Relaxed structures: MgCdZn4O6

One point defect at a time was put into MgCdZn4O6: Zn vacancy (site 2 of 4); F interstitial. The perfect cell has 24 atoms. Its lattice was held, and the atoms relaxed.

MgCdZn4O6 (P1), relaxed in PBE (VASP):
24
Lattice="0.014 3.3383 5.361 -0.014 3.3383 -5.361 -8.7498 -1.6691 -0.0228" pbc="T T T"
O -1.914 3.338 -3.368
O -4.886 1.669 -3.138
Zn -6.866 1.669 -2.709
Zn -0.981 1.669 -2.673
Zn -3.825 3.338 -2.683
O -3.672 0 -0.707
O -6.997 1.669 -0.7
O -0.989 1.669 -0.661
O -3.672 3.338 -0.707
O -0.989 5.008 -0.661
Zn -7.864 0 -0.025
Mg -1.85 0 -0.018
Cd -4.903 1.669 -0.021
Zn -7.864 3.339 -0.025
Mg -1.85 3.338 -0.018
Cd -4.903 5.007 -0.021
O -7.789 0 1.996
O -7.789 3.338 1.996
O -1.9 3.338 1.993
O -4.872 1.669 2.223
Zn -6.852 1.669 2.652
Zn -0.967 1.669 2.688
Zn -3.811 3.338 2.678
O -6.983 1.669 4.661

A neutral Zn vacancy (site 2 of 4) in MgCdZn4O6 (P1), 24-atom cell, spin-polarized, relaxed in PBE (VASP):
23
Lattice="0.014 3.3383 5.361 -0.014 3.3383 -5.361 -8.7498 -1.6691 -0.0228" pbc="T T T"
O -1.915 3.344 -3.361
O -4.876 1.663 -3.136
Zn -6.873 1.663 -2.71
Zn -0.95 1.671 -2.658
Zn -3.818 3.341 -2.664
O -6.951 1.791 -0.758
O -3.674 -0.011 -0.698
O -1.15 1.671 -0.745
O -3.676 3.347 -0.686
O -1.002 5.01 -0.652
Mg -1.83 0 -0.002
Cd -4.92 1.655 -0.033
Zn -7.882 3.339 -0.044
Mg -1.827 3.342 -0.002
Cd -4.938 5.021 -0.016
O -7.781 3.339 1.971
O -1.889 3.334 1.998
O -7.776 -0.003 2.161
O -4.862 1.674 2.213
Zn -6.857 1.671 2.641
Zn -0.95 1.668 2.681
Zn -3.791 3.335 2.679
O -6.94 1.547 4.595

A neutral F interstitial in MgCdZn4O6 (P1), 24-atom cell, spin-polarized, relaxed in PBE (VASP):
25
Lattice="0.014 3.3383 5.361 -0.014 3.3383 -5.361 -8.7498 -1.6691 -0.0228" pbc="T T T"
O -1.908 3.384 -3.355
O -4.809 1.653 -3.105
Zn -6.835 1.775 -2.821
Zn -3.846 3.389 -2.768
Zn -0.913 1.733 -2.698
O -6.99 1.79 -0.84
O -3.596 3.4 -0.77
O -3.543 0.099 -0.7
O -0.898 1.739 -0.69
O -0.988 5.07 -0.639
Zn -7.755 0.068 -0.076
Cd -4.854 1.794 -0.09
Zn -7.832 3.4 -0.117
Cd -4.832 5.05 -0.131
Mg -1.75 0.087 0.01
Mg -1.785 3.384 -0.022
F -5.868 0.071 0.837
O -7.74 3.399 1.909
O -7.956 0.057 2.01
O -1.858 3.418 1.977
O -4.781 1.813 2.291
Zn -6.825 1.683 2.547
Zn -1.03 1.729 2.727
Zn -3.725 3.418 2.715
O -6.975 1.678 4.528
